BeZn4Se2Te3 (R3m)

BeZn4Se2Te3 was derived from MgCd4Se2Te3 (R3m; itself made from CdTe by substitution) by replacing Cd by Zn, then replacing Mg by Be. The last HSE06 run on this cell left a stress of 1.0 GPa, so it isn't at rest in the electronic state that this run found.

Method
Structure relaxed by HSE06 in the program VASP. Relaxed separately: r2SCAN (VASP).

Computing times, on virtual CPUs of a shared Intel Xeon server
Method | k-points | One run
HSE06 (VASP) | 3×3×3 | 5.3 min on 8 CPUs
r2SCAN (VASP) | 7×7×7 | 5.2 min on 8 CPUs
rMS-RPBEl (VASP) | 7×7×7 | 9.7 min on 2 CPUs
SCAN (VASP) | 7×7×7 | 51 min on 2 CPUs
One run is the wall time to compute the 10-atom cell from scratch, at fixed geometry with those k-points, plus any analysis of its bands, orbitals and charges, which differs between methods. Semilocal runs correct the energies, forces and stresses of HSE06 (VASP) for a coarse k-mesh, and a single run's time leaves them out.

Spin-orbit coupling is left out of the properties listed below, though the crystal holds Te. The HSE06 k-mesh is coarse, which can put its gap about 0.1 eV off.

Properties
Band gap (eV): HSE06 gives 1.73, r2SCAN gives 1.27
Formation energy (eV/atom): HSE06 gives −0.663, r2SCAN gives −0.631
Volume per atom (Å³): HSE06 gives 25.25, r2SCAN gives 25.02

In HSE06 the gap is direct; the valence edge is mainly Te p; the conduction edge is mainly Zn s and Se s. PBEsol in the program VASP disagrees on the band gap, giving 0.74 eV. The hybrid DD-RSH-CAM in the program VASP has no result, as it needs a permittivity, and no sound one was reached.

Stability
At 0 K, the machine-learned potential SevenNet-0 finds no imaginary vibration in a supercell of 40 atoms.

Structure
The crystal is trigonal (R3m). Its primitive cell in JSON:
{"lattice_angstrom": [[-2.0736, 0.0, 3.5916], [-4.1473, 0.0, 0.0], [2.0736, -16.9525, -1.1972]], "species": ["Be", "Se", "Se", "Zn", "Zn", "Zn", "Zn", "Te", "Te", "Te"], "fractional": [[0.0017, 0.0017, 0.0051], [0.1475, 0.1475, 0.4424], [0.7505, 0.7505, 0.2516], [0.6008, 0.6008, 0.8023], [0.1958, 0.1958, 0.5875], [0.7991, 0.7991, 0.3974], [0.4021, 0.4021, 0.2063], [0.9538, 0.9538, 0.8614], [0.5489, 0.5489, 0.6468], [0.3498, 0.3498, 0.0493]]}